Nb4VC2N3 (Cm)

The starting structure is that of NbN (Fm-3m), with 1/5 of the Nb replaced by V and 2/5 of the N replaced by C in one ordered arrangement.

Structure relaxed by PBEsol in the program VASP. Relaxed separately: the machine-learned potential PET-OMat-S.

Computing times, on virtual CPUs of a shared server
Method | k-points | One run
PBEsol (VASP) | 10×10×10 | 3.4 min on 8 CPUs
PET-OMat-S | n/a | under 1 s on 1 CPU
One run is the wall time to compute the 10-atom cell from scratch, at fixed geometry with those k-points, plus any analysis of its bands, orbitals and charges, which differs between methods.

The density of states is a broadened average over interpolated bands, and can be 20% or more from the value at the Fermi level itself. The formation energy's elemental references include diamond-cubic C. The k-mesh alone can make changes of about 3% in the density of states, so its trend here is hardly resolved.

The crystal is monoclinic (Cm). Its primitive cell in fractional coordinates:
a, b, c = 3.085, 5.347, 6.89 Å; α, β, γ = 74.7°, 102.94°, 106.77°
C 0.2022 0.6011 0.8034
C 0.4018 0.2011 0.6025
N 0.995 0.9814 0.0087
N 0.5991 0.811 0.3871
N 0.8087 0.4208 0.1965
V 0.3791 0.6667 0.0914
Nb 0.2059 0.1125 0.2994
Nb 0.8044 0.9012 0.7077
Nb 0.0002 0.4982 0.5023
Nb 0.6035 0.306 0.901

Method | Formation energy (eV/atom) | Volume per atom (Å³) | Bulk modulus (GPa) | Density of states at E_F (states/eV per atom)
PBEsol | −0.973 | 10.36 | n/a | 0.47
PET-OMat-S | −0.787 | 10.84 | 265 | n/a

It has no band gap in PBEsol, and the states at the Fermi level are mainly Nb d and V d.

At 0 K, PET-OMat-S finds no imaginary vibration in a supercell of 40 atoms.